Relaxed structures: Ti3NSe

Films of Ti3NSe with (110) faces were cut to different thicknesses. Each has the bulk's composition, and bare surfaces. Indices refer to the conventional cell of the ordered crystal (Cmcm). The in-plane lattice was held at the bulk's, and all atoms relaxed.

Ti3NSe (Cmcm), relaxed in PBEsol:
{"group": "Cmcm", "cell": {"a": 3.198, "b": 10.484, "c": 7.791}, "sites": [["N", "4a", 0, 0, 0], ["Se", "4c", 0, 0.259, 0.25], ["Ti", "4c", 0, 0.0503, 0.75], ["Ti", "8f", 0, 0.3733, 0.5539]]}

The (110) surface of Ti3NSe (Cmcm), 6.1 Å film, relaxed in r2SCAN:
20
Lattice="7.8152 0 0 0 5.5333 0 0 0 18.3411" pbc="T T F"
Se 1.954 3.762 6.471
Ti 4.349 4.83 6.734
Ti 7.374 4.83 6.734
Ti 5.861 1.49 7.55
N 0.001 0.951 7.697
N 3.907 0.951 7.697
Ti 1.954 0.401 7.913
Se 5.861 3.855 8.414
Ti 0.467 2.72 8.643
Ti 3.44 2.72 8.643
Ti 4.375 0.103 9.698
Ti 7.348 0.103 9.698
Se 1.954 4.501 9.928
Ti 5.861 2.421 10.428
N 3.909 1.871 10.644
N 7.814 1.871 10.644
Ti 1.954 1.332 10.791
Ti 0.442 3.526 11.607
Ti 3.466 3.526 11.607
Se 5.861 4.593 11.87

The (110) surface of Ti3NSe (Cmcm), 6.1 Å film, relaxed in PBEsol:
20
Lattice="7.7913 0 0 0 5.4807 0 0 0 18.3411" pbc="T T F"
Se 1.948 3.683 6.535
Ti 4.317 4.777 6.766
Ti 7.37 4.777 6.766
Ti 5.843 1.468 7.575
N 0.007 0.95 7.699
N 3.889 0.95 7.699
Ti 1.948 0.396 7.918
Se 5.843 3.829 8.415
Ti 0.46 2.694 8.658
Ti 3.436 2.694 8.658
Ti 4.356 0.101 9.684
Ti 7.331 0.101 9.684
Se 1.948 4.447 9.926
Ti 5.843 2.399 10.423
N 3.902 1.846 10.642
N 7.785 1.846 10.642
Ti 1.948 1.327 10.766
Ti 0.421 3.499 11.575
Ti 3.475 3.499 11.575
Se 5.843 4.594 11.806

The (110) surface of Ti3NSe (Cmcm), 9.2 Å film, relaxed in r2SCAN:
30
Lattice="7.8152 0 0 0 5.5333 0 0 0 21.3993" pbc="T T F"
Se 1.954 3.761 6.461
Ti 4.344 4.812 6.719
Ti 7.378 4.812 6.719
Ti 5.861 1.496 7.494
N 3.913 0.954 7.666
N 7.81 0.954 7.666
Ti 1.954 0.431 7.856
Se 5.861 3.795 8.401
Ti 0.442 2.68 8.692
Ti 3.465 2.68 8.692
Ti 4.365 0.106 9.605
Ti 7.358 0.106 9.605
Se 1.954 4.47 9.851
Ti 5.861 2.434 10.556
N 0 1.882 10.7
N 3.908 1.882 10.7
Ti 1.954 1.329 10.844
Se 5.861 4.826 11.548
Ti 0.457 3.657 11.794
Ti 3.451 3.657 11.794
Ti 4.35 1.084 12.707
Ti 7.373 1.084 12.707
Se 1.954 5.501 12.999
Ti 5.861 3.332 13.543
N 0.005 2.809 13.733
N 3.903 2.809 13.733
Ti 1.954 2.267 13.905
Ti 0.437 4.484 14.68
Ti 3.471 4.484 14.68
Se 5.861 0.003 14.938

The (110) surface of Ti3NSe (Cmcm), 9.2 Å film, relaxed in PBEsol:
30
Lattice="7.7913 0 0 0 5.4807 0 0 0 21.3993" pbc="T T F"
Se 1.948 3.675 6.546
Ti 4.318 4.757 6.763
Ti 7.369 4.757 6.763
Ti 5.843 1.476 7.531
N 0 0.948 7.688
N 3.896 0.948 7.688
Ti 1.948 0.417 7.878
Se 5.843 3.775 8.424
Ti 0.431 2.654 8.725
Ti 3.464 2.654 8.725
Ti 4.343 0.106 9.617
Ti 7.344 0.106 9.617
Se 1.948 4.421 9.867
Ti 5.843 2.409 10.555
N 0 1.864 10.7
N 3.896 1.864 10.7
Ti 1.948 1.319 10.844
Se 5.843 4.787 11.533
Ti 0.447 3.622 11.783
Ti 3.449 3.622 11.783
Ti 4.327 1.073 12.675
Ti 7.36 1.073 12.675
Se 1.948 5.433 12.975
Ti 5.843 3.31 13.522
N 0 2.78 13.711
N 3.895 2.78 13.711
Ti 1.948 2.252 13.868
Ti 0.422 4.451 14.636
Ti 3.473 4.451 14.636
Se 5.843 0.052 14.853

The (110) surface of Ti3NSe (Cmcm), 12.2 Å film, relaxed in r2SCAN:
40
Lattice="7.8152 0 0 0 5.5333 0 0 0 24.4575" pbc="T T F"
Se 1.954 3.76 6.464
Ti 4.34 4.823 6.705
Ti 7.383 4.823 6.705
Ti 5.861 1.493 7.489
N 3.909 0.96 7.657
N 7.813 0.96 7.657
Ti 1.954 0.432 7.858
Se 5.861 3.801 8.373
Ti 0.445 2.693 8.672
Ti 3.463 2.693 8.672
Ti 4.366 0.111 9.596
Ti 7.357 0.111 9.596
Se 1.954 4.468 9.869
Ti 5.861 2.443 10.52
N 3.912 1.892 10.681
N 7.811 1.892 10.681
Ti 1.954 1.384 10.813
Se 5.861 4.777 11.528
Ti 0.429 3.639 11.827
Ti 3.478 3.639 11.827
Ti 4.337 1.065 12.63
Ti 7.386 1.065 12.63
Se 1.954 5.46 12.929
Ti 5.861 3.32 13.644
N 0.005 2.812 13.776
N 3.903 2.812 13.776
Ti 1.954 2.261 13.938
Se 5.861 0.236 14.589
Ti 0.458 4.593 14.862
Ti 3.449 4.593 14.862
Ti 4.353 2.011 15.785
Ti 7.37 2.011 15.785
Se 1.954 0.903 16.085
Ti 5.861 4.272 16.599
N 0.002 3.744 16.8
N 3.906 3.744 16.8
Ti 1.954 3.211 16.968
Ti 0.433 5.414 17.753
Ti 3.475 5.414 17.753
Se 5.861 0.944 17.993

The (110) surface of Ti3NSe (Cmcm), 12.2 Å film, relaxed in PBEsol:
40
Lattice="7.7913 0 0 0 5.4807 0 0 0 24.4575" pbc="T T F"
Se 1.948 3.675 6.568
Ti 4.314 4.772 6.765
Ti 7.372 4.772 6.765
Ti 5.843 1.473 7.548
N 0.004 0.956 7.696
N 3.892 0.956 7.696
Ti 1.948 0.422 7.896
Se 5.843 3.781 8.412
Ti 0.434 2.666 8.725
Ti 3.462 2.666 8.725
Ti 4.343 0.109 9.625
Ti 7.344 0.109 9.625
Se 1.948 4.42 9.901
Ti 5.843 2.416 10.537
N 3.898 1.875 10.698
N 7.789 1.875 10.698
Ti 1.948 1.366 10.829
Se 5.843 4.742 11.531
Ti 0.419 3.606 11.837
Ti 3.476 3.606 11.837
Ti 4.315 1.054 12.621
Ti 7.372 1.054 12.621
Se 1.948 5.398 12.927
Ti 5.843 3.294 13.629
N 0.003 2.785 13.759
N 3.893 2.785 13.759
Ti 1.948 2.243 13.92
Se 5.843 0.239 14.556
Ti 0.448 4.55 14.833
Ti 3.448 4.55 14.833
Ti 4.329 1.993 15.733
Ti 7.358 1.993 15.733
Se 1.948 0.879 16.045
Ti 5.843 4.237 16.561
N 3.899 3.704 16.761
N 7.788 3.704 16.761
Ti 1.948 3.186 16.91
Ti 0.419 5.368 17.692
Ti 3.477 5.368 17.692
Se 5.843 0.985 17.889
